Relaxed structures: BaF2

Biaxial strain was applied to BaF2 in the (111) plane. Positive strain is tensile. The atoms and the rest of the lattice relaxed, so that the only stress is the imposed one.

BaF2 (Fm-3m), relaxed in RPBE (SIESTA):
{"group": "Fm-3m", "cell": {"a": 6.343}, "sites": [["Ba", "4a", 0, 0, 0], ["F", "8c", 0.25, 0.25, 0.25]]}

BaF2 (Fm-3m), -1% biaxial strain in the (111) plane, relaxed in PBEsol (GPAW):
{"group": "R-3m", "cell": {"a": 4.315, "c": 10.778}, "sites": [["Ba", "3a", 0, 0, 0], ["F", "6c", 0, 0, 0.2486]]}

BaF2 (Fm-3m), -1% biaxial strain in the (111) plane, relaxed in WC (Quantum ESPRESSO):
{"group": "R-3m", "cell": {"a": 4.32, "c": 10.789}, "sites": [["Ba", "3a", 0, 0, 0], ["F", "6c", 0, 0, 0.2486]]}

BaF2 (Fm-3m), -1% biaxial strain in the (111) plane, relaxed in RPBE (SIESTA):
{"group": "R-3m", "cell": {"a": 4.44, "c": 11.079}, "sites": [["Ba", "3a", 0, 0, 0], ["F", "6c", 0, 0, 0.2491]]}

BaF2 (Fm-3m), -2% biaxial strain in the (111) plane, relaxed in PBEsol (GPAW):
{"group": "R-3m", "cell": {"a": 4.271, "c": 10.881}, "sites": [["Ba", "3a", 0, 0, 0], ["F", "6c", 0, 0, 0.2471]]}

BaF2 (Fm-3m), -2% biaxial strain in the (111) plane, relaxed in WC (Quantum ESPRESSO):
{"group": "R-3m", "cell": {"a": 4.277, "c": 10.89}, "sites": [["Ba", "3a", 0, 0, 0], ["F", "6c", 0, 0, 0.2472]]}

BaF2 (Fm-3m), -2% biaxial strain in the (111) plane, relaxed in RPBE (SIESTA):
{"group": "R-3m", "cell": {"a": 4.395, "c": 11.18}, "sites": [["Ba", "3a", 0, 0, 0], ["F", "6c", 0, 0, 0.248]]}

BaF2 (Fm-3m), -3% biaxial strain in the (111) plane, relaxed in PBEsol (GPAW):
{"group": "R-3m", "cell": {"a": 4.228, "c": 10.986}, "sites": [["Ba", "3a", 0, 0, 0], ["F", "6c", 0, 0, 0.2457]]}

BaF2 (Fm-3m), -3% biaxial strain in the (111) plane, relaxed in WC (Quantum ESPRESSO):
{"group": "R-3m", "cell": {"a": 4.233, "c": 10.996}, "sites": [["Ba", "3a", 0, 0, 0], ["F", "6c", 0, 0, 0.2459]]}

BaF2 (Fm-3m), -3% biaxial strain in the (111) plane, relaxed in r2SCAN+rVV10 (VASP):
{"group": "R-3m", "cell": {"a": 4.223, "c": 10.97}, "sites": [["Ba", "3a", 0, 0, 0], ["F", "6c", 0, 0, 0.2454]]}

BaF2 (Fm-3m), -3% biaxial strain in the (111) plane, relaxed in RPBE (SIESTA):
{"group": "R-3m", "cell": {"a": 4.351, "c": 11.29}, "sites": [["Ba", "3a", 0, 0, 0], ["F", "6c", 0, 0, 0.2469]]}

BaF2 (Fm-3m), -3% biaxial strain in the (111) plane, other dimensions held, relaxed in PBEsol (GPAW):
{"group": "R-3m", "cell": {"a": 4.228, "c": 10.676}, "sites": [["Ba", "3a", 0, 0, 0], ["F", "6c", 0, 0, 0.2473]]}

BaF2 (Fm-3m), -3% biaxial strain in the (111) plane, other dimensions held, relaxed in WC (Quantum ESPRESSO):
{"group": "R-3m", "cell": {"a": 4.233, "c": 10.689}, "sites": [["Ba", "3a", 0, 0, 0], ["F", "6c", 0, 0, 0.2474]]}

BaF2 (Fm-3m), -3% biaxial strain in the (111) plane, other dimensions held, relaxed in RPBE (SIESTA):
{"group": "R-3m", "cell": {"a": 4.351, "c": 10.986}, "sites": [["Ba", "3a", 0, 0, 0], ["F", "6c", 0, 0, 0.2479]]}
